Relaxed structures: CsBaI3

Films of CsBaI3 with (010) faces were cut to different thicknesses. Each has the bulk's composition, and bare surfaces. Indices refer to the conventional cell of the ordered crystal (Pnma). The in-plane lattice was held at the bulk's, and all atoms relaxed.

CsBaI3 (Pnma), relaxed in r2SCAN (VASP):
{"group": "Pnma", "cell": {"a": 9.326, "b": 5.334, "c": 20.42}, "sites": [["Ba", "4c", 0.2357, 0.25, 0.9567], ["Cs", "4c", 0.131, 0.75, 0.6993], ["I", "4c", 0.0099, 0.75, 0.9078], ["I", "4c", 0.1316, 0.25, 0.5517], ["I", "4c", 0.1702, 0.75, 0.2947]]}

The (010) surface of CsBaI3 (Pnma), 5.2 Å film, relaxed in r2SCAN (VASP):
20
Lattice="20.4166 0 0 0 9.3289 0 0 0 15.623" pbc="T T F"
I 7.116 1.579 4.905
I 3.093 6.243 4.905
I 18.67 4.411 6.342
I 11.955 9.076 6.342
Ba 9.69 2.27 6.871
Cs 4.495 3.41 6.936
Ba 0.518 6.934 6.871
Cs 5.714 8.074 6.936
I 12.449 4.256 7.63
I 18.176 8.921 7.63
I 2.241 0.408 7.993
I 7.967 5.073 7.993
Cs 14.703 1.255 8.687
Cs 15.922 5.919 8.687
Ba 19.898 2.395 8.752
Ba 10.727 7.059 8.752
I 8.461 0.253 9.281
I 1.747 4.918 9.281
I 17.324 3.086 10.718
I 13.301 7.75 10.718

The (010) surface of CsBaI3 (Pnma), 5.2 Å film, relaxed in PBEsol (GPAW):
20
Lattice="20.2267 0 0 0 9.0796 0 0 0 15.623" pbc="T T F"
I 7.017 1.554 4.935
I 3.097 6.094 4.935
I 18.476 4.287 6.381
I 11.864 8.827 6.381
Ba 9.593 2.216 6.853
Ba 0.52 6.756 6.853
Cs 4.448 3.325 6.953
Cs 5.665 7.865 6.953
I 12.345 4.146 7.59
I 17.995 8.685 7.59
I 2.232 0.394 8.033
I 7.881 4.934 8.033
Cs 14.561 1.215 8.67
Cs 15.779 5.755 8.67
Ba 19.707 2.324 8.77
Ba 10.633 6.864 8.77
I 8.363 0.253 9.242
I 1.751 4.793 9.242
I 17.13 2.986 10.688
I 13.21 7.526 10.688

The (010) surface of CsBaI3 (Pnma), 7.9 Å film, relaxed in r2SCAN (VASP):
30
Lattice="20.4166 0 0 0 9.3289 0 0 0 18.246" pbc="T T F"
I 19.735 3.94 5.841
I 10.89 8.605 5.841
Cs 14.352 1.026 6.381
I 12.422 4.575 6.389
Cs 16.273 5.691 6.381
I 18.203 9.239 6.389
I 6.563 1.402 6.638
Ba 9.694 2.426 6.592
I 3.645 6.066 6.638
Ba 0.514 7.09 6.592
I 1.518 0.111 9.123
I 11.61 1.325 9.123
Ba 19.163 2.311 9.123
I 15.88 3.069 9.123
Cs 4.348 3.238 9.123
I 8.69 4.776 9.123
I 19.015 5.989 9.123
Ba 11.462 6.976 9.123
I 14.745 7.733 9.123
Cs 5.86 7.902 9.123
I 6.563 1.402 11.608
I 3.645 6.066 11.608
Ba 9.694 2.426 11.654
Ba 0.514 7.09 11.654
Cs 14.352 1.026 11.865
I 12.422 4.575 11.857
Cs 16.273 5.691 11.865
I 18.203 9.239 11.857
I 19.735 3.94 12.405
I 10.89 8.605 12.405

The (010) surface of CsBaI3 (Pnma), 7.9 Å film, relaxed in PBEsol (GPAW):
30
Lattice="20.2267 0 0 0 9.0796 0 0 0 18.246" pbc="T T F"
I 19.487 3.807 5.899
I 10.853 8.347 5.899
Cs 14.225 1.004 6.42
I 12.352 4.467 6.428
Cs 16.115 5.544 6.42
I 17.988 9.006 6.428
Ba 9.648 2.359 6.631
Ba 0.465 6.899 6.631
I 6.533 1.378 6.705
I 3.58 5.918 6.705
I 1.443 0.097 9.123
I 11.572 1.291 9.123
Ba 18.923 2.244 9.123
I 15.673 3.012 9.123
Cs 4.288 3.133 9.123
I 8.67 4.636 9.123
I 18.768 5.831 9.123
Ba 11.417 6.784 9.123
I 14.667 7.552 9.123
Cs 5.825 7.673 9.123
I 6.533 1.378 11.541
I 3.58 5.918 11.541
Ba 9.648 2.359 11.615
Ba 0.465 6.899 11.615
Cs 14.225 1.004 11.826
I 12.352 4.467 11.818
Cs 16.115 5.544 11.826
I 17.988 9.006 11.818
I 19.487 3.807 12.347
I 10.853 8.347 12.347

The (010) surface of CsBaI3 (Pnma), 10.5 Å film, relaxed in r2SCAN (VASP):
40
Lattice="20.4166 0 0 0 9.3289 0 0 0 20.869" pbc="T T F"
I 19.599 3.916 5.934
I 11.026 8.581 5.934
I 6.636 1.546 6.149
I 3.573 6.21 6.149
I 12.457 4.474 6.535
I 18.168 9.138 6.535
Cs 14.397 1.056 6.828
Ba 9.783 2.311 6.803
Cs 16.228 5.721 6.828
Ba 0.425 6.976 6.803
Cs 4.238 3.359 8.502
Cs 5.97 8.024 8.502
Ba 19.342 2.19 8.968
I 8.465 4.605 9.009
Ba 11.283 6.854 8.968
I 1.743 9.27 9.009
I 16.091 3.062 9.495
I 14.534 7.727 9.495
I 11.496 1.257 9.591
I 19.129 5.922 9.591
I 1.287 3.407 11.278
I 8.921 8.071 11.278
I 5.882 1.602 11.374
I 4.326 6.267 11.374
I 18.674 0.059 11.86
Ba 9.133 2.475 11.901
I 11.951 4.724 11.86
Ba 1.075 7.139 11.901
Cs 14.446 1.305 12.367
Cs 16.179 5.97 12.367
Cs 4.188 3.608 14.041
Cs 6.02 8.273 14.041
Ba 19.991 2.353 14.066
Ba 10.634 7.018 14.066
I 2.249 0.191 14.334
I 7.96 4.855 14.334
I 16.844 3.119 14.72
I 13.781 7.783 14.72
I 9.39 0.748 14.935
I 0.818 5.413 14.935

The (010) surface of CsBaI3 (Pnma), 10.5 Å film, relaxed in PBEsol (GPAW):
40
Lattice="20.2267 0 0 0 9.0796 0 0 0 20.869" pbc="T T F"
I 19.372 3.814 5.971
I 10.968 8.354 5.971
I 6.571 1.539 6.254
I 3.543 6.079 6.254
I 12.36 4.381 6.594
I 17.98 8.921 6.594
Cs 14.251 1.04 6.89
Ba 9.706 2.268 6.85
Cs 16.089 5.58 6.89
Ba 0.407 6.807 6.85
Cs 4.188 3.278 8.555
Cs 5.926 7.817 8.555
Ba 19.158 2.155 8.994
Ba 11.182 6.695 8.994
I 8.401 4.497 9.058
I 1.712 9.037 9.058
I 15.931 2.988 9.508
I 14.409 7.528 9.508
I 11.401 1.205 9.59
I 18.939 5.744 9.59
I 1.288 3.335 11.279
I 8.826 7.875 11.279
I 5.818 1.552 11.361
I 4.296 6.092 11.361
I 18.514 0.043 11.811
I 11.826 4.583 11.811
Ba 9.044 2.384 11.875
Ba 1.069 6.924 11.875
Cs 14.301 1.262 12.314
Cs 16.039 5.802 12.314
Ba 19.82 2.272 14.019
Cs 4.137 3.499 13.979
Ba 10.52 6.812 14.019
Cs 5.976 8.039 13.979
I 2.247 0.158 14.275
I 7.867 4.698 14.275
I 16.684 3 14.615
I 13.656 7.54 14.615
I 9.258 0.726 14.898
I 0.855 5.266 14.898
